Relaxed structures: KAlSe2

Hydrostatic pressure was applied to KAlSe2. The atoms and the lattice relaxed at each pressure.

KAlSe2 (I-42d), relaxed in WC (SIESTA):
{"group": "I-42d", "cell": {"a": 7.236, "c": 8.616}, "sites": [["Al", "4b", 0, 0, 0.5], ["K", "4a", 0, 0, 0], ["Se", "8d", 0.1617, 0.75, 0.625]]}

KAlSe2 (I-42d), at 2 GPa, relaxed in HSE06 (VASP):
{"group": "I-42d", "cell": {"a": 7.158, "c": 8.424}, "sites": [["Al", "4b", 0, 0, 0.5], ["K", "4a", 0, 0, 0], ["Se", "8d", 0.1606, 0.75, 0.625]]}

KAlSe2 (I-42d), at 2 GPa, relaxed in PBEsol (Quantum ESPRESSO):
{"group": "I-42d", "cell": {"a": 7.161, "c": 8.098}, "sites": [["Al", "4b", 0, 0, 0.5], ["K", "4a", 0, 0, 0], ["Se", "8d", 0.1663, 0.75, 0.625]]}

KAlSe2 (I-42d), at 2 GPa, relaxed in r2SCAN (VASP):
{"group": "I-42d", "cell": {"a": 7.172, "c": 8.313}, "sites": [["Al", "4b", 0, 0, 0.5], ["K", "4a", 0, 0, 0], ["Se", "8d", 0.1616, 0.75, 0.625]]}

KAlSe2 (I-42d), at 2 GPa, relaxed in LDA (GPAW):
{"group": "I-42d", "cell": {"a": 7.092, "c": 7.934}, "sites": [["Al", "4b", 0, 0, 0.5], ["K", "4a", 0, 0, 0], ["Se", "8d", 0.1693, 0.75, 0.625]]}

KAlSe2 (I-42d), at 2 GPa, relaxed in WC (SIESTA):
{"group": "I-42d", "cell": {"a": 7.195, "c": 8.079}, "sites": [["Al", "4b", 0, 0, 0.5], ["K", "4a", 0, 0, 0], ["Se", "8d", 0.1675, 0.75, 0.625]]}

KAlSe2 (I-42d), at 4 GPa, relaxed in HSE06 (VASP):
{"group": "I-42d", "cell": {"a": 7.122, "c": 8.031}, "sites": [["Al", "4b", 0, 0, 0.5], ["K", "4a", 0, 0, 0], ["Se", "8d", 0.165, 0.75, 0.625]]}

KAlSe2 (I-42d), at 4 GPa, relaxed in PBEsol (Quantum ESPRESSO):
{"group": "I-42d", "cell": {"a": 7.115, "c": 7.752}, "sites": [["Al", "4b", 0, 0, 0.5], ["K", "4a", 0, 0, 0], ["Se", "8d", 0.1705, 0.75, 0.625]]}

KAlSe2 (I-42d), at 4 GPa, relaxed in r2SCAN (VASP):
{"group": "I-42d", "cell": {"a": 7.129, "c": 7.968}, "sites": [["Al", "4b", 0, 0, 0.5], ["K", "4a", 0, 0, 0], ["Se", "8d", 0.1658, 0.75, 0.625]]}

KAlSe2 (I-42d), at 4 GPa, relaxed in LDA (GPAW):
{"group": "I-42d", "cell": {"a": 7.049, "c": 7.627}, "sites": [["Al", "4b", 0, 0, 0.5], ["K", "4a", 0, 0, 0], ["Se", "8d", 0.173, 0.75, 0.625]]}

KAlSe2 (I-42d), at 4 GPa, relaxed in WC (SIESTA):
{"group": "I-42d", "cell": {"a": 7.15, "c": 7.725}, "sites": [["Al", "4b", 0, 0, 0.5], ["K", "4a", 0, 0, 0], ["Se", "8d", 0.1719, 0.75, 0.625]]}

KAlSe2 (I-42d), at 6 GPa, relaxed in HSE06 (VASP):
{"group": "I-42d", "cell": {"a": 7.083, "c": 7.746}, "sites": [["Al", "4b", 0, 0, 0.5], ["K", "4a", 0, 0, 0], ["Se", "8d", 0.1685, 0.75, 0.625]]}

KAlSe2 (I-42d), at 6 GPa, relaxed in PBEsol (Quantum ESPRESSO):
{"group": "I-42d", "cell": {"a": 7.069, "c": 7.504}, "sites": [["Al", "4b", 0, 0, 0.5], ["K", "4a", 0, 0, 0], ["Se", "8d", 0.1739, 0.75, 0.625]]}

KAlSe2 (I-42d), at 6 GPa, relaxed in r2SCAN (VASP):
{"group": "I-42d", "cell": {"a": 7.086, "c": 7.716}, "sites": [["Al", "4b", 0, 0, 0.5], ["K", "4a", 0, 0, 0], ["Se", "8d", 0.1691, 0.75, 0.625]]}

KAlSe2 (I-42d), at 6 GPa, relaxed in LDA (GPAW):
{"group": "I-42d", "cell": {"a": 7.007, "c": 7.402}, "sites": [["Al", "4b", 0, 0, 0.5], ["K", "4a", 0, 0, 0], ["Se", "8d", 0.176, 0.75, 0.625]]}

KAlSe2 (I-42d), at 6 GPa, relaxed in WC (SIESTA):
{"group": "I-42d", "cell": {"a": 7.104, "c": 7.482}, "sites": [["Al", "4b", 0, 0, 0.5], ["K", "4a", 0, 0, 0], ["Se", "8d", 0.1751, 0.75, 0.625]]}

KAlSe2 (I-42d), at 8 GPa, relaxed in HSE06 (VASP):
{"group": "I-42d", "cell": {"a": 7.044, "c": 7.529}, "sites": [["Al", "4b", 0, 0, 0.5], ["K", "4a", 0, 0, 0], ["Se", "8d", 0.1714, 0.75, 0.625]]}

KAlSe2 (I-42d), at 8 GPa, relaxed in PBEsol (Quantum ESPRESSO):
{"group": "I-42d", "cell": {"a": 7.026, "c": 7.314}, "sites": [["Al", "4b", 0, 0, 0.5], ["K", "4a", 0, 0, 0], ["Se", "8d", 0.1766, 0.75, 0.625]]}

KAlSe2 (I-42d), at 8 GPa, relaxed in r2SCAN (VASP):
{"group": "I-42d", "cell": {"a": 7.047, "c": 7.515}, "sites": [["Al", "4b", 0, 0, 0.5], ["K", "4a", 0, 0, 0], ["Se", "8d", 0.1717, 0.75, 0.625]]}

KAlSe2 (I-42d), at 8 GPa, relaxed in LDA (GPAW):
{"group": "I-42d", "cell": {"a": 6.967, "c": 7.228}, "sites": [["Al", "4b", 0, 0, 0.5], ["K", "4a", 0, 0, 0], ["Se", "8d", 0.1784, 0.75, 0.625]]}

KAlSe2 (I-42d), at 8 GPa, relaxed in WC (SIESTA):
{"group": "I-42d", "cell": {"a": 7.058, "c": 7.31}, "sites": [["Al", "4b", 0, 0, 0.5], ["K", "4a", 0, 0, 0], ["Se", "8d", 0.1777, 0.75, 0.625]]}
